Relaxed structures from a DFT study of interstitial Al in NbO2 (I41/a)

They can include metastable forms and reference structures, such as a clean host or a free molecule. Learned potentials proposed many of the starting structures, and made any amorphous part.

A periodic cell (32 Nb and 64 O atoms), relaxed in HSE06:
96
Lattice="-6.8629 -6.8629 -2.9952 -6.8629 6.8629 -2.9952 0 0 -11.981" pbc="T T T"
O -12.039 0.144 -16.463
Nb -8.75 -1.717 -15.15
O -7.054 -5.154 -15.042
O -10.636 -1.739 -14.978
O -10.19 1.724 -14.958
O -6.995 1.774 -14.956
Nb -8.713 4.801 -15.027
Nb -5.132 -1.696 -13.691
Nb -8.597 1.887 -13.735
Nb -5.144 4.987 -13.664
O -8.54 -0.249 -13.579
O -8.503 -3.083 -13.499
O -12.041 0.267 -13.471
O -5.108 0.324 -13.472
O -5.122 3.066 -13.464
O -5.172 -3.635 -13.41
O -8.59 3.824 -13.317
Nb -8.439 -1.628 -12.25
Nb -5.298 -5.225 -12.123
O -7.222 -5.143 -11.975
O -10.406 -1.673 -12.009
O -3.732 -1.734 -11.982
O -6.5 -1.613 -11.966
Nb -5.326 1.577 -11.956
O -9.953 1.689 -12.029
O -7.214 1.666 -12.027
O -3.188 1.704 -12.005
O -6.549 5.148 -12.024
Nb -11.871 1.685 -11.821
Nb -8.435 5.186 -11.765
O -8.534 -3.023 -10.72
Nb -1.692 1.525 -10.657
O -5.186 3.135 -10.735
O -5.148 -3.725 -10.474
O -8.561 -0.388 -10.526
O -1.7 -0.345 -10.532
O -11.985 0.162 -10.491
O -5.149 0.403 -10.476
O -8.604 3.623 -10.526
Nb -8.592 -4.968 -10.278
Nb -5.152 -1.851 -10.346
Nb -8.614 1.532 -10.335
Nb -5.163 5.151 -10.315
O -3.629 -1.64 -9.053
O -3.134 1.823 -9.052
O -7.008 -5.092 -9.035
Nb -8.7 -2.068 -9.01
O -10.569 -1.79 -9.001
O -6.677 -1.724 -9
O -7.087 1.774 -9.018
Nb -5.012 2.041 -9.02
O -6.729 5.123 -8.956
O -10.091 1.692 -8.945
Nb -8.593 -4.989 -7.735
Nb -5.137 -1.525 -7.673
Nb -5.125 5.007 -7.746
O -5.171 0.388 -7.577
Nb -8.569 1.513 -7.644
O -5.123 -3.611 -7.498
O -8.575 -0.369 -7.519
O -1.745 -0.151 -7.478
O -12.008 0.314 -7.494
O -8.583 3.765 -7.496
O -8.562 -3.059 -7.31
Nb -11.995 -1.591 -7.335
O -5.185 3.062 -7.348
Nb -8.389 5.209 -6.271
Nb -5.291 -5.151 -6.194
Nb -1.871 -1.706 -6.183
O -7.193 -5.193 -6.026
O -10.474 -1.702 -6.02
O -6.516 -1.689 -6.025
O -3.796 -1.704 -5.994
O -9.984 1.719 -6.02
O -7.229 1.707 -6.015
O -3.328 1.692 -6.038
O -6.522 5.166 -6.006
Nb -8.413 -1.69 -5.767
Nb -11.879 1.697 -5.82
Nb -5.295 1.675 -5.784
O -8.6 3.83 -4.747
O -1.717 -0.249 -4.564
O -5.16 -3.791 -4.52
O -8.544 -3.247 -4.516
O -8.589 -0.165 -4.464
O -5.183 0.151 -4.487
O -5.148 3.232 -4.54
Nb -5.147 -1.888 -4.343
Nb -8.591 1.881 -4.297
Nb -5.002 1.705 -3.173
O -6.66 -1.705 -2.982
O -3.623 -1.686 -3.019
O -3.08 1.689 -3.002
O -6.684 5.075 -3.014
O -1.7 -0.427 -1.55
Nb -1.709 1.521 -1.369

A periodic cell (32 Nb and 64 O atoms), relaxed in DD-RSH-CAM:
96
Lattice="-6.8629 -6.8629 -2.9952 -6.8629 6.8629 -2.9952 0 0 -11.981" pbc="T T T"
O -12.037 0.149 -16.464
Nb -8.748 -1.714 -15.148
O -7.058 -5.159 -15.048
O -10.631 -1.738 -14.982
O -10.186 1.724 -14.95
O -7.001 1.774 -14.957
Nb -8.711 4.807 -15.021
Nb -5.133 -1.685 -13.687
Nb -8.596 1.88 -13.731
Nb -5.151 4.992 -13.66
O -8.541 -0.26 -13.569
O -8.502 -3.068 -13.497
O -12.04 0.264 -13.473
O -5.112 0.33 -13.465
O -5.125 3.073 -13.466
O -5.168 -3.634 -13.417
O -8.591 3.821 -13.33
Nb -8.443 -1.633 -12.241
Nb -5.292 -5.222 -12.131
O -7.213 -5.144 -11.975
O -10.413 -1.681 -12.007
O -3.726 -1.743 -11.981
O -6.504 -1.623 -11.963
Nb -5.327 1.596 -11.955
O -9.957 1.691 -12.027
O -7.205 1.671 -12.026
O -3.179 1.706 -12.004
O -6.557 5.148 -12.02
Nb -11.873 1.686 -11.824
Nb -8.443 5.178 -11.771
O -8.539 -3.024 -10.71
Nb -1.688 1.518 -10.655
O -5.185 3.137 -10.729
O -5.149 -3.72 -10.473
O -8.563 -0.381 -10.526
O -1.702 -0.34 -10.531
O -11.983 0.165 -10.49
O -5.154 0.408 -10.486
O -8.605 3.629 -10.523
Nb -8.586 -4.978 -10.28
Nb -5.151 -1.86 -10.349
Nb -8.614 1.534 -10.335
Nb -5.163 5.16 -10.319
O -3.638 -1.647 -9.055
O -3.134 1.82 -9.055
O -7.012 -5.095 -9.034
Nb -8.701 -2.061 -9.01
O -10.564 -1.795 -9.002
O -6.672 -1.729 -9.003
O -7.096 1.774 -9.013
Nb -5.006 2.014 -9.032
O -6.721 5.121 -8.959
O -10.083 1.696 -8.941
Nb -8.59 -4.995 -7.732
Nb -5.138 -1.531 -7.67
Nb -5.127 5.012 -7.747
O -5.168 0.378 -7.578
Nb -8.568 1.506 -7.641
O -5.122 -3.62 -7.497
O -8.574 -0.367 -7.515
O -1.746 -0.162 -7.478
O -12.006 0.304 -7.498
O -8.581 3.777 -7.489
O -5.178 3.059 -7.369
O -8.564 -3.06 -7.317
Nb -11.995 -1.598 -7.333
Nb -8.393 5.204 -6.26
Nb -5.287 -5.153 -6.189
Nb -1.871 -1.708 -6.177
O -7.187 -5.191 -6.023
O -10.482 -1.706 -6.018
O -6.522 -1.692 -6.025
O -3.795 -1.705 -5.994
O -9.987 1.717 -6.02
O -7.222 1.706 -6.016
O -3.318 1.696 -6.039
O -6.526 5.165 -6.008
Nb -8.417 -1.694 -5.769
Nb -11.879 1.697 -5.827
Nb -5.289 1.68 -5.794
O -8.598 3.831 -4.733
O -1.714 -0.26 -4.555
O -5.16 -3.781 -4.519
O -8.548 -3.24 -4.512
O -8.589 -0.17 -4.465
O -5.183 0.161 -4.496
O -5.152 3.226 -4.549
Nb -5.15 -1.88 -4.343
Nb -8.592 1.873 -4.3
Nb -5.006 1.707 -3.174
O -6.653 -1.701 -2.98
O -3.634 -1.685 -3.016
O -3.088 1.69 -3.003
O -6.681 5.078 -3.016
O -1.703 -0.42 -1.551
Nb -1.711 1.526 -1.37
